Computed properties of Au4Ag2Sn3 (C2/m)

This crystal was modelled from Au4Ag2In3 (C2/m) by replacing In by Sn.

PBEsol: plane-wave DFT (our DFT code), gave the structure
HSE06: hybrid DFT (our DFT code), relaxed for itself
PET-OMAD-S: machine-learned potential, relaxed for itself

Computing times, on virtual CPUs of a shared AMD EPYC server
Method | k-points | One run
PBEsol (our DFT code) | 10×10×3 | 80 s on 1 CPU
TM (VASP) | 10×10×3 | not given
r2SCAN (our DFT code) | 10×10×3 | 69 s on 1 CPU
HSEsol+SOC (our DFT code) | 10×10×3 | 4.6 min on 16 CPUs
HSE06 (our DFT code) | 10×10×3 | 71 s on 12 CPUs
PET-OMAD-S | n/a | under 1 s on 1 CPU
One run is the wall time to compute the 9-atom cell from scratch, at fixed geometry with those k-points, plus any analysis of its bands, orbitals and charges, which differs between methods.

A machine-learned potential finds that this structure, once disturbed, distorts and gains at least 12 meV per atom. HSE06 tends to make a metal's bands too wide and its moments too large, so a GGA is often nearer to measurement. The density of states is a broadened average over interpolated bands, and can be 20% or more from the value at the Fermi level itself.

Formation energy (eV/atom): PBEsol gives −0.085, HSE06 gives −0.052, PET-OMAD-S gives −0.078
Volume per atom (Å³): PBEsol gives 19.66, HSE06 gives 20.26, PET-OMAD-S gives 19.59
Bulk modulus (GPa): PBEsol gives 97, PET-OMAD-S gives 92
Density of states at E_F (states/eV per atom): PBEsol gives 0.30, HSE06 gives 0.26

It has no band gap in PBEsol. It has none in HSEsol+SOC or HSE06 either.

At 0 K, PBEsol finds no imaginary vibration at the zone centre, though r2SCAN in our DFT code finds almost no stiffness against one strain.

The crystal is monoclinic (C2/m). Its primitive cell in JSON:
{"lattice_angstrom": [[4.5657, -1.7165, -0.2093], [4.5657, 1.7165, -0.2093], [-1.8538, 0.0, 11.3748]], "species": ["Ag", "Ag", "Sn", "Sn", "Sn", "Au", "Au", "Au", "Au"], "fractional": [[0.3719, 0.3719, 0.7818], [0.6281, 0.6281, 0.2182], [0.0, 0.0, 0.0], [0.3896, 0.3896, 0.346], [0.6104, 0.6104, 0.654], [0.1312, 0.1312, 0.4346], [0.8688, 0.8688, 0.5654], [0.3105, 0.3105, 0.1043], [0.6895, 0.6895, 0.8957]]}